Relaxed structures: LuAlO3

Biaxial strain was applied to LuAlO3 in the (0001) plane. Positive strain is tensile. Indices refer to the conventional cell of the ordered crystal (R3m). The atoms and the rest of the lattice relaxed, so that the only stress is the imposed one.

LuAlO3 (R3m), -1% biaxial strain in the (0001) plane, relaxed in PBE (GPAW):
{"group": "R3m", "cell": {"a": 3.349, "c": 17.874}, "sites": [["Al", "3a", 0, 0, 0.6934], ["Lu", "3a", 0, 0, 0.1894], ["O", "3a", 0, 0, 0.0321], ["O", "3a", 0, 0, 0.589], ["O", "3a", 0, 0, 0.7992]]}

LuAlO3 (R3m), -2% biaxial strain in the (0001) plane, relaxed in PBE (GPAW):
{"group": "R3m", "cell": {"a": 3.315, "c": 18.053}, "sites": [["Al", "3a", 0, 0, 0.3066], ["Lu", "3a", 0, 0, 0.8099], ["O", "3a", 0, 0, 0.2012], ["O", "3a", 0, 0, 0.4106], ["O", "3a", 0, 0, 0.9687]]}

LuAlO3 (R3m), -3% biaxial strain in the (0001) plane, relaxed in PBE (GPAW) (doubtful):
{"group": "R3m", "cell": {"a": 3.281, "c": 18.23}, "sites": [["Al", "3a", 0, 0, 0.3066], ["Lu", "3a", 0, 0, 0.8093], ["O", "3a", 0, 0, 0.2016], ["O", "3a", 0, 0, 0.4102], ["O", "3a", 0, 0, 0.9693]]}

LuAlO3 (R3m), -3% biaxial strain in the (0001) plane, other dimensions held, relaxed in PBE (GPAW):
{"group": "R3m", "cell": {"a": 3.281, "c": 17.694}, "sites": [["Al", "3a", 0, 0, 0.3066], ["Lu", "3a", 0, 0, 0.8101], ["O", "3a", 0, 0, 0.2012], ["O", "3a", 0, 0, 0.4107], ["O", "3a", 0, 0, 0.9684]]}
